Relaxed structures: MgPtNiAl

One point defect at a time was put into MgPtNiAl: Al-on-Ni antisite; Pt vacancy. The perfect cell has 32 atoms. Its lattice was held, and the atoms relaxed.

MgPtNiAl (F-43m), relaxed in LDA (VASP):
{"group": "F-43m", "cell": {"a": 5.977}, "sites": [["Al", "4b", 0, 0, 0.5], ["Mg", "4a", 0, 0, 0], ["Ni", "4d", 0.25, 0.25, 0.75], ["Pt", "4c", 0.25, 0.25, 0.25]]}

A neutral Al-on-Ni antisite in MgPtNiAl (F-43m), 32-atom cell, relaxed in r2SCAN (our DFT code):
{"group": "F-43m", "cell": {"a": 12.072}, "sites": [["Al", "4d", 0.25, 0.25, 0.75], ["Al", "16e", 0.1205, 0.1205, 0.8795], ["Al", "16e", 0.1258, 0.1258, 0.3742], ["Mg", "16e", 0.121, 0.121, 0.621], ["Mg", "16e", 0.1262, 0.1262, 0.1262], ["Ni", "4c", 0.25, 0.25, 0.25], ["Ni", "24f", 0, 0, 0.2492], ["Pt", "4a", 0, 0, 0], ["Pt", "4b", 0, 0, 0.5], ["Pt", "24g", 0.0039, 0.25, 0.75]]}

A neutral Al-on-Ni antisite in MgPtNiAl (F-43m), 32-atom cell, relaxed in PBEsol (our DFT code):
{"group": "F-43m", "cell": {"a": 12.051}, "sites": [["Al", "4d", 0.25, 0.25, 0.75], ["Al", "16e", 0.1203, 0.1203, 0.8797], ["Al", "16e", 0.1258, 0.1258, 0.3742], ["Mg", "16e", 0.121, 0.121, 0.621], ["Mg", "16e", 0.1263, 0.1263, 0.1263], ["Ni", "4c", 0.25, 0.25, 0.25], ["Ni", "24f", 0, 0, 0.2492], ["Pt", "4a", 0, 0, 0], ["Pt", "4b", 0, 0, 0.5], ["Pt", "24g", 0.0039, 0.25, 0.75]]}

A neutral Al-on-Ni antisite in MgPtNiAl (F-43m), 32-atom cell, relaxed in LDA (VASP):
{"group": "F-43m", "cell": {"a": 11.955}, "sites": [["Al", "4d", 0.25, 0.25, 0.75], ["Al", "16e", 0.1203, 0.1203, 0.8797], ["Al", "16e", 0.1259, 0.1259, 0.3741], ["Mg", "16e", 0.1209, 0.1209, 0.6209], ["Mg", "16e", 0.1263, 0.1263, 0.1263], ["Ni", "4c", 0.25, 0.25, 0.25], ["Ni", "24f", 0, 0, 0.2492], ["Pt", "4a", 0, 0, 0], ["Pt", "4b", 0, 0, 0.5], ["Pt", "24g", 0.004, 0.25, 0.75]]}

A neutral Pt vacancy in MgPtNiAl (F-43m), 32-atom cell, relaxed in r2SCAN (our DFT code):
{"group": "F-43m", "cell": {"a": 12.072}, "sites": [["Al", "16e", 0.1257, 0.1257, 0.3743], ["Al", "16e", 0.1277, 0.1277, 0.8723], ["Mg", "16e", 0.1134, 0.1134, 0.1134], ["Mg", "16e", 0.1256, 0.1256, 0.6256], ["Ni", "4c", 0.25, 0.25, 0.25], ["Ni", "4d", 0.25, 0.25, 0.75], ["Ni", "24f", 0, 0, 0.2566], ["Pt", "4b", 0, 0, 0.5], ["Pt", "24g", 0.0034, 0.25, 0.25]]}

A neutral Pt vacancy in MgPtNiAl (F-43m), 32-atom cell, relaxed in PBEsol (our DFT code):
{"group": "F-43m", "cell": {"a": 12.051}, "sites": [["Al", "16e", 0.1258, 0.1258, 0.3742], ["Al", "16e", 0.1279, 0.1279, 0.8721], ["Mg", "16e", 0.1128, 0.1128, 0.1128], ["Mg", "16e", 0.1257, 0.1257, 0.6257], ["Ni", "4c", 0.25, 0.25, 0.25], ["Ni", "4d", 0.25, 0.25, 0.75], ["Ni", "24f", 0, 0, 0.257], ["Pt", "4b", 0, 0, 0.5], ["Pt", "24g", 0.0037, 0.25, 0.25]]}

A neutral Pt vacancy in MgPtNiAl (F-43m), 32-atom cell, relaxed in LDA (VASP):
{"group": "F-43m", "cell": {"a": 11.955}, "sites": [["Al", "16e", 0.1258, 0.1258, 0.3742], ["Al", "16e", 0.1276, 0.1276, 0.8724], ["Mg", "16e", 0.113, 0.113, 0.113], ["Mg", "16e", 0.1257, 0.1257, 0.6257], ["Ni", "4c", 0.25, 0.25, 0.25], ["Ni", "4d", 0.25, 0.25, 0.75], ["Ni", "24f", 0, 0, 0.2568], ["Pt", "4b", 0, 0, 0.5], ["Pt", "24g", 0.0036, 0.25, 0.25]]}
